Tetragonal Au2In2BiSb from first principles

The starting structure is that of AuIn2 (Fm-3m), with 1/4 of the In replaced by Bi and 1/4 of the In replaced by Sb in one ordered arrangement.

The geometry is from r2SCAN (VASP, 450 eV cutoff) under symmetry constraints. Values from PBEsol (VASP) and the machine-learned potential PET-MAD-S 1.6 follow a separate relaxation.

Computing times, on virtual CPUs of a shared Intel Xeon server
Method | k-points | One run
r2SCAN (VASP) | 8×8×6 | not given
r2SCAN (GPAW) | 8×8×6 | 3.8 min on 8 CPUs
PBEsol (VASP) | 8×8×6 | not given
r2SCAN+rVV10 (VASP) | 8×8×6 | not given
HSE06 (VASP) | 8×8×6 | not given
PET-MAD-S 1.6 | n/a | under 1 s on 1 CPU
One run is the wall time to compute the 6-atom cell from scratch, at fixed geometry with those k-points, plus any analysis of its bands, orbitals and charges, which differs between methods. HSE06 (VASP) takes its exact exchange from every second k-point along each axis.

The density of states is a broadened average over interpolated bands, and can be 20% or more from the value at the Fermi level itself.

The crystal is tetragonal (P-4m2). Its primitive cell in JSON:
{"lattice_angstrom": [[4.7801, 0.0, 0.0], [0.0, 4.7801, 0.0], [0.0, 0.0, 6.7699]], "species": ["In", "In", "Sb", "Au", "Au", "Bi"], "fractional": [[0.0, 0.0, 0.5], [0.5, 0.5, 0.5], [0.0, 0.0, 0.0], [0.5, 0.0, 0.7285], [0.0, 0.5, 0.2715], [0.5, 0.5, 0.0]]}

Property | r2SCAN | PBEsol | PET-MAD-S 1.6
Formation energy (eV/atom) | −0.106 | −0.110 | −0.113
Bulk modulus (GPa) | n/a | 76 | n/a
Density of states within 0.4 eV of E_F (states/eV per atom) | 0.37 | 0.39 | n/a

At 0 K, PBEsol finds no imaginary vibration at the zone centre, though PET-MAD-S 1.6 finds almost no stiffness against one strain.